Relaxed structures: LaS

In LaS, a fraction x of the La atoms was replaced by Lu. Every composition used one cell of 8 atoms with 4 of these sites, and the atoms and the lattice relaxed.

La3LuS4 (Pm-3m), relaxed in r2SCAN+rVV10 (VASP):
{"group": "Pm-3m", "cell": {"a": 5.757}, "sites": [["La", "3c", 0, 0.5, 0.5], ["Lu", "1a", 0, 0, 0], ["S", "1b", 0.5, 0.5, 0.5], ["S", "3d", 0, 0, 0.5]]}

La3LuS4 (Pm-3m), relaxed in PBE (CP2K):
{"group": "Pm-3m", "cell": {"a": 5.789}, "sites": [["La", "3c", 0, 0.5, 0.5], ["Lu", "1a", 0, 0, 0], ["S", "1b", 0.5, 0.5, 0.5], ["S", "3d", 0, 0, 0.5]]}

LaLuS2 (P4/mmm), relaxed in PBEsol (VASP):
{"group": "P4/mmm", "cell": {"a": 3.954, "c": 5.584}, "sites": [["La", "1d", 0.5, 0.5, 0.5], ["Lu", "1a", 0, 0, 0], ["S", "1b", 0, 0, 0.5], ["S", "1c", 0.5, 0.5, 0]]}

LaLuS2 (P4/mmm), relaxed in r2SCAN+rVV10 (VASP):
{"group": "P4/mmm", "cell": {"a": 3.987, "c": 5.631}, "sites": [["La", "1d", 0.5, 0.5, 0.5], ["Lu", "1a", 0, 0, 0], ["S", "1b", 0, 0, 0.5], ["S", "1c", 0.5, 0.5, 0]]}

LaLuS2 (P4/mmm), relaxed in PBE (CP2K):
{"group": "P4/mmm", "cell": {"a": 4.012, "c": 5.665}, "sites": [["La", "1d", 0.5, 0.5, 0.5], ["Lu", "1a", 0, 0, 0], ["S", "1b", 0, 0, 0.5], ["S", "1c", 0.5, 0.5, 0]]}

LuS (Fm-3m), relaxed in PBEsol (VASP):
{"group": "Fm-3m", "cell": {"a": 5.314}, "sites": [["Lu", "4a", 0, 0, 0], ["S", "4b", 0, 0, 0.5]]}
